Relaxed structures: Zn2SnSiO6

Shear strain was applied to Zn2SnSiO6 between [0001] and [1-100]. The strain is the decrease of the right angle between them, in hundredths of a radian. Only the atoms relaxed in the strained cells.

Zn2SnSiO6 (R3), +1.12% shear strain between [0001] and [1-100], relaxed in PBE (VASP):
10
Lattice="-4.4865 -1.5061 2.5652 -4.4616 2.9369 0 -4.4865 -1.5061 -2.5652" pbc="T T T"
O -7.78 0.231 -1.757
O -5.409 -1.345 -1.033
O -5.391 1.52 -0.618
Si -13.406 -0.077 0
Zn -10.395 -0.055 0.004
Sn -6.74 -0.039 0
Zn -3.756 -0.016 -0.004
O -7.789 -1.704 0.634
O -7.778 1.339 1.116
O -5.41 -0.268 1.659

Zn2SnSiO6 (R3), +2.25% shear strain between [0001] and [1-100], relaxed in PBE (VASP):
10
Lattice="-4.4949 -1.5314 2.5652 -4.4449 2.9116 0 -4.4949 -1.5314 -2.5652" pbc="T T T"
O -7.777 0.185 -1.758
O -5.414 -1.377 -1.032
O -5.379 1.488 -0.615
Si -13.407 -0.154 -0.001
Zn -10.394 -0.11 0.007
Sn -6.74 -0.079 0
Zn -3.755 -0.032 -0.008
O -7.795 -1.75 0.631
O -7.774 1.296 1.114
O -5.417 -0.298 1.663

Zn2SnSiO6 (R3), +3.38% shear strain between [0001] and [1-100], relaxed in PBE (VASP):
10
Lattice="-4.5032 -1.5568 2.5652 -4.4282 2.8863 0 -4.5032 -1.5568 -2.5652" pbc="T T T"
O -7.774 0.139 -1.76
O -5.419 -1.408 -1.031
O -5.368 1.455 -0.612
Si -13.407 -0.231 -0.001
Zn -10.394 -0.166 0.011
Sn -6.74 -0.119 0
Zn -3.755 -0.049 -0.013
O -7.801 -1.795 0.627
O -7.771 1.252 1.111
O -5.425 -0.328 1.668
